Trigonal TiNb5Si3 from first principles

This crystal was derived from TiNb5C3 (R3; itself made from Nb2C by substitution) by replacing C by Si.

The geometry is from r2SCAN (500 eV cutoff) under symmetry constraints. Single-point runs followed with the hybrid HSE06. Values from PBEsol and the machine-learned potential PET-OMat-S follow a separate relaxation.

Computing times, on virtual CPUs of a shared AMD EPYC server
Method | k-points | One run
r2SCAN | 8×8×8 | 2.5 min on 1 CPU
PBEsol | 8×8×8 | 80 s on 1 CPU
HSE06 | 8×8×8 | 71 s on 12 CPUs
PET-OMat-S | n/a | 1.2 s on 1 CPU
One run is the wall time to compute the 9-atom cell from scratch, at fixed geometry with those k-points, plus any analysis of its bands, orbitals and charges, which differs between methods.

HSE06 tends to make a metal's bands too wide and its moments too large, so a GGA is often nearer to measurement. The density of states is a broadened average over interpolated bands, and can be 20% or more from the value at the Fermi level itself.

data_TiNb5Si3
_symmetry_space_group_name_H-M 'R3'
_symmetry_Int_Tables_number 146
_cell_length_a 5.852
_cell_length_b 5.852
_cell_length_c 16.017
_cell_angle_alpha 90
_cell_angle_beta 90
_cell_angle_gamma 120
loop_
_atom_site_label
_atom_site_fract_x
_atom_site_fract_y
_atom_site_fract_z
Si1 0.336 0.0022 0.3333
Ti1 0 0 0.8989
Nb1 0 0 0.566
Nb2 0.3323 0.3346 0.1007
Nb3 0 0 0.233

Property | r2SCAN | HSE06 | PBEsol | PET-OMat-S
Formation energy (eV/atom) | −0.106 | n/a | −0.108 | −0.075
Volume per atom (Å³) | 17.59 | n/a | 17.08 | 17.66
Bulk modulus (GPa) | n/a | n/a | n/a | 143
Density of states at E_F (states/eV per atom) | 0.45 | 0.36 | 0.50 | n/a

It has no band gap in r2SCAN, and the states at the Fermi level are mainly Nb d. It has none in HSE06 either.

At 0 K, PET-OMat-S finds no imaginary vibration in a supercell of 72 atoms.